Relaxed structures: PdAl

Films of PdAl with (001) faces were cut to different thicknesses. Each has the bulk's composition, and bare surfaces. The in-plane lattice was held at the bulk's, and all atoms relaxed.

PdAl (P213), relaxed in PBE (VASP):
{"group": "P2_13", "cell": {"a": 4.905}, "sites": [["Al", "4a", 0.1556, 0.3444, 0.6556], ["Pd", "4a", 0.1476, 0.1476, 0.1476]]}

The (001) surface of PdAl (P213), 4.9 Å film, relaxed in PBE (VASP):
8
Lattice="4.9047 0 0 0 4.9047 0 0 0 16.4571" pbc="T T F"
Al 3.217 1.758 6.672
Pd 4.132 4.159 6.681
Pd 0.759 1.674 7.393
Al 1.701 4.136 7.372
Pd 3.211 0.779 9.064
Al 4.153 3.221 9.085
Al 0.765 0.695 9.786
Pd 1.68 3.198 9.777

The (001) surface of PdAl (P213), 7.4 Å film, relaxed in PBE (VASP):
12
Lattice="4.9047 0 0 0 4.9047 0 0 0 18.9094" pbc="T T F"
Al 3.163 1.781 6.685
Pd 4.078 4.179 6.665
Al 1.629 4.124 7.374
Pd 0.706 1.677 7.472
Pd 3.152 0.723 9.036
Al 4.174 3.196 9.025
Al 0.731 0.743 9.884
Pd 1.753 3.176 9.874
Pd 4.199 4.129 11.438
Al 3.276 1.672 11.535
Pd 0.827 1.727 12.245
Al 1.741 4.233 12.224

The (001) surface of PdAl (P213), 9.8 Å film, relaxed in PBE (VASP):
16
Lattice="4.9047 0 0 0 4.9047 0 0 0 21.3618" pbc="T T F"
Al 3.199 1.812 6.697
Pd 4.112 4.208 6.661
Al 1.654 4.156 7.382
Pd 0.744 1.716 7.482
Pd 3.183 0.734 9.028
Al 4.192 3.216 9.027
Al 0.77 0.763 9.895
Pd 1.763 3.191 9.926
Pd 4.216 4.166 11.436
Al 3.223 1.689 11.467
Pd 0.731 1.718 12.334
Al 1.74 4.141 12.335
Pd 3.196 0.736 13.88
Al 4.107 3.201 13.98
Al 0.747 0.64 14.665
Pd 1.66 3.149 14.701
